Relaxed structures: BaFCl

In BaFCl, every Cl atom was replaced by Br or I. Each began in the structure of BaFCl, and the atoms and the lattice relaxed within its symmetry.

BaFBr (P4/nmm), relaxed in PBEsol+D3 (SIESTA):
{"group": "P4/nmm", "origin": 2, "cell": {"a": 4.428, "c": 7.39}, "sites": [["Ba", "2c", 0.25, 0.25, 0.8068], ["Br", "2c", 0.25, 0.25, 0.3542], ["F", "2a", 0.25, 0.75, 0]]}

BaFI (P4/nmm), relaxed in PBEsol+D3 (SIESTA):
{"group": "P4/nmm", "origin": 2, "cell": {"a": 4.571, "c": 7.846}, "sites": [["Ba", "2c", 0.25, 0.25, 0.8274], ["F", "2a", 0.25, 0.75, 0], ["I", "2c", 0.25, 0.25, 0.3524]]}

BaFBr (P4/nmm), held on the lattice of BaFCl, relaxed in LDA (GPAW):
{"group": "P4/nmm", "origin": 2, "cell": {"a": 4.298, "c": 7.062}, "sites": [["Ba", "2c", 0.25, 0.25, 0.8027], ["Br", "2c", 0.25, 0.25, 0.3524], ["F", "2a", 0.25, 0.75, 0]]}

BaFBr (P4/nmm), held on the lattice of BaFCl, relaxed in PBEsol+D3 (SIESTA):
{"group": "P4/nmm", "origin": 2, "cell": {"a": 4.324, "c": 7.158}, "sites": [["Ba", "2c", 0.25, 0.25, 0.8029], ["Br", "2c", 0.25, 0.25, 0.3543], ["F", "2a", 0.25, 0.75, 0]]}
